Relaxed structures: NiCu5

Biaxial strain was applied to NiCu5 in the (001) plane. Positive strain is tensile. Indices refer to the conventional cell of the ordered crystal (C2/m). On the cubic axes of the simpler crystal in which Ni and Cu aren't told apart, (001) is of the type {111}. The atoms and the rest of the lattice relaxed, so that the only stress is the imposed one.

NiCu5 (C2/m), relaxed in LDA (VASP):
{"group": "C2/m", "cell": {"a": 4.29, "b": 7.44, "c": 4.285, "beta": 109.22}, "sites": [["Cu", "2a", 0, 0, 0], ["Cu", "4g", 0, 0.3346, 0], ["Cu", "4h", 0, 0.1669, 0.5], ["Ni", "2d", 0, 0.5, 0.5]]}

NiCu5 (C2/m), -2% biaxial strain in the (001) plane, relaxed in r2SCAN (VASP):
{"group": "C2/m", "cell": {"a": 4.268, "b": 7.403, "c": 4.393, "beta": 108.46}, "sites": [["Cu", "2a", 0, 0, 0], ["Cu", "4g", 0, 0.3344, 0], ["Cu", "4h", 0, 0.1669, 0.5], ["Ni", "2d", 0, 0.5, 0.5]]}

NiCu5 (C2/m), -2% biaxial strain in the (001) plane, relaxed in PBEsol (Quantum ESPRESSO) (doubtful):
{"group": "C2/m", "cell": {"a": 4.243, "b": 7.362, "c": 4.371, "beta": 108.47}, "sites": [["Cu", "2a", 0, 0, 0], ["Cu", "4g", 0, 0.3343, 0], ["Cu", "4h", 0, 0.1669, 0.5], ["Ni", "2d", 0, 0.5, 0.5]]}

NiCu5 (C2/m), -2% biaxial strain in the (001) plane, relaxed in LDA (VASP):
{"group": "C2/m", "cell": {"a": 4.204, "b": 7.291, "c": 4.331, "beta": 108.5}, "sites": [["Cu", "2a", 0, 0, 0], ["Cu", "4g", 0, 0.3343, 0], ["Cu", "4h", 0, 0.1669, 0.5], ["Ni", "2d", 0, 0.5, 0.5]]}

NiCu5 (C2/m), -1% biaxial strain in the (001) plane, relaxed in r2SCAN (VASP):
{"group": "C2/m", "cell": {"a": 4.311, "b": 7.479, "c": 4.372, "beta": 108.84}, "sites": [["Cu", "2a", 0, 0, 0], ["Cu", "4g", 0, 0.3346, 0], ["Cu", "4h", 0, 0.1669, 0.5], ["Ni", "2d", 0, 0.5, 0.5]]}

NiCu5 (C2/m), -1% biaxial strain in the (001) plane, relaxed in PBEsol (Quantum ESPRESSO) (doubtful):
{"group": "C2/m", "cell": {"a": 4.286, "b": 7.437, "c": 4.35, "beta": 108.84}, "sites": [["Cu", "2a", 0, 0, 0], ["Cu", "4g", 0, 0.3344, 0], ["Cu", "4h", 0, 0.1669, 0.5], ["Ni", "2d", 0, 0.5, 0.5]]}

NiCu5 (C2/m), -1% biaxial strain in the (001) plane, relaxed in LDA (VASP):
{"group": "C2/m", "cell": {"a": 4.247, "b": 7.365, "c": 4.308, "beta": 108.87}, "sites": [["Cu", "2a", 0, 0, 0], ["Cu", "4g", 0, 0.3344, 0], ["Cu", "4h", 0, 0.1669, 0.5], ["Ni", "2d", 0, 0.5, 0.5]]}

NiCu5 (C2/m), +1% biaxial strain in the (001) plane, relaxed in r2SCAN (VASP):
{"group": "C2/m", "cell": {"a": 4.398, "b": 7.63, "c": 4.329, "beta": 109.55}, "sites": [["Cu", "2a", 0, 0, 0], ["Cu", "4g", 0, 0.3349, 0], ["Cu", "4h", 0, 0.1669, 0.5], ["Ni", "2d", 0, 0.5, 0.5]]}

NiCu5 (C2/m), +1% biaxial strain in the (001) plane, relaxed in PBEsol (Quantum ESPRESSO) (doubtful):
{"group": "C2/m", "cell": {"a": 4.373, "b": 7.587, "c": 4.304, "beta": 109.53}, "sites": [["Cu", "2a", 0, 0, 0], ["Cu", "4g", 0, 0.3348, 0], ["Cu", "4h", 0, 0.1669, 0.5], ["Ni", "2d", 0, 0.5, 0.5]]}

NiCu5 (C2/m), +1% biaxial strain in the (001) plane, relaxed in LDA (VASP):
{"group": "C2/m", "cell": {"a": 4.332, "b": 7.514, "c": 4.263, "beta": 109.55}, "sites": [["Cu", "2a", 0, 0, 0], ["Cu", "4g", 0, 0.3348, 0], ["Cu", "4h", 0, 0.167, 0.5], ["Ni", "2d", 0, 0.5, 0.5]]}

NiCu5 (C2/m), +2% biaxial strain in the (001) plane, relaxed in r2SCAN (VASP):
{"group": "C2/m", "cell": {"a": 4.442, "b": 7.705, "c": 4.307, "beta": 109.88}, "sites": [["Cu", "2a", 0, 0, 0], ["Cu", "4g", 0, 0.3351, 0], ["Cu", "4h", 0, 0.167, 0.5], ["Ni", "2d", 0, 0.5, 0.5]]}

NiCu5 (C2/m), +2% biaxial strain in the (001) plane, relaxed in PBEsol (Quantum ESPRESSO) (doubtful):
{"group": "C2/m", "cell": {"a": 4.416, "b": 7.662, "c": 4.283, "beta": 109.85}, "sites": [["Cu", "2a", 0, 0, 0], ["Cu", "4g", 0, 0.335, 0], ["Cu", "4h", 0, 0.167, 0.5], ["Ni", "2d", 0, 0.5, 0.5]]}

NiCu5 (C2/m), +2% biaxial strain in the (001) plane, relaxed in LDA (VASP):
{"group": "C2/m", "cell": {"a": 4.375, "b": 7.588, "c": 4.24, "beta": 109.88}, "sites": [["Cu", "2a", 0, 0, 0], ["Cu", "4g", 0, 0.335, 0], ["Cu", "4h", 0, 0.167, 0.5], ["Ni", "2d", 0, 0.5, 0.5]]}

NiCu5 (C2/m), +2% biaxial strain in the (001) plane, other dimensions held, relaxed in r2SCAN (VASP):
{"group": "C2/m", "cell": {"a": 4.442, "b": 7.705, "c": 4.359, "beta": 109.56}, "sites": [["Cu", "2a", 0, 0, 0], ["Cu", "4g", 0, 0.3351, 0], ["Cu", "4h", 0, 0.167, 0.5], ["Ni", "2d", 0, 0.5, 0.5]]}

NiCu5 (C2/m), +2% biaxial strain in the (001) plane, other dimensions held, relaxed in PBEsol (Quantum ESPRESSO) (doubtful):
{"group": "C2/m", "cell": {"a": 4.416, "b": 7.662, "c": 4.335, "beta": 109.55}, "sites": [["Cu", "2a", 0, 0, 0], ["Cu", "4g", 0, 0.335, 0], ["Cu", "4h", 0, 0.167, 0.5], ["Ni", "2d", 0, 0.5, 0.5]]}

NiCu5 (C2/m), +2% biaxial strain in the (001) plane, other dimensions held, relaxed in LDA (VASP):
{"group": "C2/m", "cell": {"a": 4.375, "b": 7.588, "c": 4.294, "beta": 109.58}, "sites": [["Cu", "2a", 0, 0, 0], ["Cu", "4g", 0, 0.335, 0], ["Cu", "4h", 0, 0.167, 0.5], ["Ni", "2d", 0, 0.5, 0.5]]}
